Relaxed structures: CaNbVO6

Shear strain was applied to CaNbVO6 between [010] and [100]. The strain is the decrease of the right angle between them, in hundredths of a radian. Indices refer to the conventional cell of the ordered crystal (Cm). Only the atoms relaxed in the strained cells.

CaNbVO6 (Cm), relaxed in PBEsol (VASP):
{"group": "Cm", "cell": {"a": 9.607, "b": 3.702, "c": 7.153, "beta": 114.66}, "sites": [["Ca", "2a", 0.0028, 0, 0.0038], ["Nb", "2a", 0.1808, 0, 0.6284], ["O", "2a", 0.0135, 0, 0.6887], ["O", "2a", 0.1712, 0.5, 0.1375], ["O", "2a", 0.1962, 0.5, 0.5521], ["O", "2a", 0.3037, 0, 0.4263], ["O", "2a", 0.3396, 0, 0.882], ["O", "2a", 0.4731, 0.5, 0.3122], ["V", "2a", 0.319, 0.5, 0.3689]]}

CaNbVO6 (Cm), +1.5% shear strain between [010] and [100], relaxed in r2SCAN (VASP):
9
Lattice="-1.8191 4.8077 -0.0079 1.8913 4.8356 -0.0079 -0.0225 -2.9866 -6.5319" pbc="T T T"
O 0.016 0.629 -5.763
O -0.011 -1.92 -4.498
Nb 0.012 -0.134 -4.114
O 0.046 5.071 -3.621
O 0.006 1.657 -2.783
V 0.037 6.795 -2.416
O 0.053 8.445 -2.055
O 0.038 6.068 -0.91
Ca 0.002 0.017 -0.03

CaNbVO6 (Cm), +1.5% shear strain between [010] and [100], relaxed in PBEsol (VASP):
9
Lattice="-1.8149 4.79 -0.0005 1.8869 4.8177 -0.0005 -0.0224 -2.9855 -6.4999" pbc="T T T"
O 0.015 0.63 -5.733
O -0.013 -1.926 -4.477
Nb 0.011 -0.139 -4.085
O 0.045 5.041 -3.59
O 0.006 1.645 -2.771
V 0.043 6.767 -2.399
O 0.055 8.417 -2.03
O 0.037 6.038 -0.894
Ca 0 0.016 -0.025

CaNbVO6 (Cm), +3% shear strain between [010] and [100], relaxed in r2SCAN (VASP):
9
Lattice="-1.7829 4.7938 -0.0078 1.9274 4.8495 -0.0079 -0.0449 -2.9866 -6.5319" pbc="T T T"
O 0.032 0.628 -5.763
O -0.025 -1.92 -4.499
Nb 0.023 -0.134 -4.114
O 0.09 5.073 -3.622
O 0.011 1.655 -2.782
V 0.083 6.795 -2.416
O 0.108 8.445 -2.055
O 0.074 6.069 -0.91
Ca 0.002 0.017 -0.03

CaNbVO6 (Cm), +3% shear strain between [010] and [100], relaxed in PBEsol (VASP):
9
Lattice="-1.7788 4.7761 -0.0005 1.923 4.8316 -0.0005 -0.0448 -2.9855 -6.4999" pbc="T T T"
O 0.031 0.63 -5.733
O -0.026 -1.926 -4.477
Nb 0.023 -0.139 -4.085
O 0.09 5.042 -3.591
O 0.011 1.644 -2.77
V 0.084 6.767 -2.398
O 0.11 8.417 -2.03
O 0.074 6.038 -0.894
Ca 0.001 0.016 -0.025

CaNbVO6 (Cm), +4.5% shear strain between [010] and [100], relaxed in r2SCAN (VASP):
9
Lattice="-1.7468 4.7799 -0.0078 1.9635 4.8635 -0.008 -0.0674 -2.9866 -6.5319" pbc="T T T"
O 0.047 0.628 -5.763
O -0.038 -1.918 -4.5
Nb 0.033 -0.134 -4.114
O 0.134 5.075 -3.624
O 0.016 1.653 -2.781
V 0.129 6.794 -2.415
O 0.163 8.444 -2.055
O 0.111 6.069 -0.909
Ca 0.003 0.017 -0.03

CaNbVO6 (Cm), +4.5% shear strain between [010] and [100], relaxed in PBEsol (VASP):
9
Lattice="-1.7428 4.7622 -0.0005 1.959 4.8455 -0.0005 -0.0672 -2.9855 -6.4999" pbc="T T T"
O 0.046 0.63 -5.733
O -0.04 -1.924 -4.479
Nb 0.034 -0.139 -4.085
O 0.134 5.045 -3.592
O 0.017 1.641 -2.769
V 0.128 6.766 -2.397
O 0.165 8.416 -2.03
O 0.11 6.039 -0.893
Ca 0.001 0.015 -0.025
